Relaxed structures: CaAgZnSi2

In CaAgZnSi2, one Ag atom in 5 was replaced by Mg, Ni or Cd. All runs used one cell of 25 atoms, in which the atoms and the lattice relaxed.

Mg substituting for Ag in CaAgZnSi2 (I-4m2), 1 in 5, relaxed in r2SCAN:
{"group": "I-4", "cell": {"a": 9.388, "c": 10.548}, "sites": [["Ag", "8g", 0.1017, 0.1979, 0.2498], ["Ca", "2b", 0, 0, 0.5], ["Ca", "8g", 0.0995, 0.701, 0.0046], ["Mg", "2d", 0, 0.5, 0.75], ["Si", "4e", 0, 0, 0.1096], ["Si", "8g", 0.0999, 0.7006, 0.3867], ["Si", "8g", 0.1002, 0.7011, 0.6068], ["Zn", "2c", 0, 0.5, 0.25], ["Zn", "8g", 0.099, 0.2005, 0.7503]]}

Mg substituting for Ag in CaAgZnSi2 (I-4m2), 1 in 5, relaxed in PBEsol:
{"group": "I-4", "cell": {"a": 9.3, "c": 10.494}, "sites": [["Ag", "8g", 0.1016, 0.1977, 0.2496], ["Ca", "2b", 0, 0, 0.5], ["Ca", "8g", 0.0992, 0.7006, 0.0043], ["Mg", "2d", 0, 0.5, 0.75], ["Si", "4e", 0, 0, 0.11], ["Si", "8g", 0.1, 0.7009, 0.3856], ["Si", "8g", 0.1006, 0.7021, 0.6066], ["Zn", "2c", 0, 0.5, 0.25], ["Zn", "8g", 0.0987, 0.201, 0.7508]]}

Mg substituting for Ag in CaAgZnSi2 (I-4m2), 1 in 5, relaxed in HSE06:
{"group": "I-4", "cell": {"a": 9.428, "c": 10.61}, "sites": [["Ag", "8g", 0.1021, 0.198, 0.2497], ["Ca", "2b", 0, 0, 0.5], ["Ca", "8g", 0.0996, 0.701, 0.0045], ["Mg", "2d", 0, 0.5, 0.75], ["Si", "4e", 0, 0, 0.1088], ["Si", "8g", 0.0997, 0.7005, 0.3876], ["Si", "8g", 0.1, 0.7007, 0.6063], ["Zn", "2c", 0, 0.5, 0.25], ["Zn", "8g", 0.0992, 0.1999, 0.7502]]}

Ni substituting for Ag in CaAgZnSi2 (I-4m2), 1 in 5, relaxed in r2SCAN:
{"group": "I-4", "cell": {"a": 9.291, "c": 10.379}, "sites": [["Ag", "8g", 0.1062, 0.2002, 0.2517], ["Ca", "2b", 0, 0, 0.5], ["Ca", "8g", 0.1024, 0.7029, 0.0003], ["Ni", "2d", 0, 0.5, 0.75], ["Si", "4e", 0, 0, 0.1121], ["Si", "8g", 0.0915, 0.682, 0.6177], ["Si", "8g", 0.0966, 0.6997, 0.3932], ["Zn", "2c", 0, 0.5, 0.25], ["Zn", "8g", 0.1001, 0.2015, 0.7483]]}

Ni substituting for Ag in CaAgZnSi2 (I-4m2), 1 in 5, relaxed in PBEsol:
{"group": "I-4", "cell": {"a": 9.205, "c": 10.322}, "sites": [["Ag", "8g", 0.1058, 0.2001, 0.252], ["Ca", "2b", 0, 0, 0.5], ["Ca", "8g", 0.1022, 0.7027, 0.0002], ["Ni", "2d", 0, 0.5, 0.75], ["Si", "4e", 0, 0, 0.1126], ["Si", "8g", 0.0919, 0.6824, 0.6178], ["Si", "8g", 0.097, 0.6999, 0.3925], ["Zn", "2c", 0, 0.5, 0.25], ["Zn", "8g", 0.1001, 0.2012, 0.7483]]}

Ni substituting for Ag in CaAgZnSi2 (I-4m2), 1 in 5, relaxed in HSE06:
{"group": "I-4", "cell": {"a": 9.331, "c": 10.431}, "sites": [["Ag", "8g", 0.1058, 0.2003, 0.2516], ["Ca", "2b", 0, 0, 0.5], ["Ca", "8g", 0.1026, 0.7032, 0.9998], ["Ni", "2d", 0, 0.5, 0.75], ["Si", "4e", 0, 0, 0.1113], ["Si", "8g", 0.0911, 0.6808, 0.6174], ["Si", "8g", 0.0964, 0.6995, 0.3945], ["Zn", "2c", 0, 0.5, 0.25], ["Zn", "8g", 0.1004, 0.2007, 0.7481]]}

Cd substituting for Ag in CaAgZnSi2 (I-4m2), 1 in 5, relaxed in r2SCAN:
{"group": "I-4", "cell": {"a": 9.41, "c": 10.521}, "sites": [["Ag", "8g", 0.1, 0.1997, 0.249], ["Ca", "2b", 0, 0, 0.5], ["Ca", "8g", 0.0996, 0.7009, 0.0019], ["Cd", "2d", 0, 0.5, 0.75], ["Si", "4e", 0, 0, 0.1099], ["Si", "8g", 0.0995, 0.6992, 0.3884], ["Si", "8g", 0.1018, 0.7045, 0.6086], ["Zn", "2c", 0, 0.5, 0.25], ["Zn", "8g", 0.1011, 0.1965, 0.7498]]}

Cd substituting for Ag in CaAgZnSi2 (I-4m2), 1 in 5, relaxed in PBEsol:
{"group": "I-4", "cell": {"a": 9.324, "c": 10.449}, "sites": [["Ag", "8g", 0.0997, 0.1998, 0.2487], ["Ca", "2b", 0, 0, 0.5], ["Ca", "8g", 0.0995, 0.7007, 0.0016], ["Cd", "2d", 0, 0.5, 0.75], ["Si", "4e", 0, 0, 0.1104], ["Si", "8g", 0.0994, 0.6993, 0.3877], ["Si", "8g", 0.1022, 0.7051, 0.6091], ["Zn", "2c", 0, 0.5, 0.25], ["Zn", "8g", 0.1009, 0.197, 0.7499]]}

Cd substituting for Ag in CaAgZnSi2 (I-4m2), 1 in 5, relaxed in HSE06:
{"group": "I-4", "cell": {"a": 9.452, "c": 10.582}, "sites": [["Ag", "8g", 0.1004, 0.1998, 0.2489], ["Ca", "2b", 0, 0, 0.5], ["Ca", "8g", 0.0996, 0.7011, 0.0022], ["Cd", "2d", 0, 0.5, 0.75], ["Si", "4e", 0, 0, 0.1092], ["Si", "8g", 0.0993, 0.6992, 0.3891], ["Si", "8g", 0.1018, 0.7042, 0.608], ["Zn", "2c", 0, 0.5, 0.25], ["Zn", "8g", 0.1011, 0.1964, 0.7497]]}
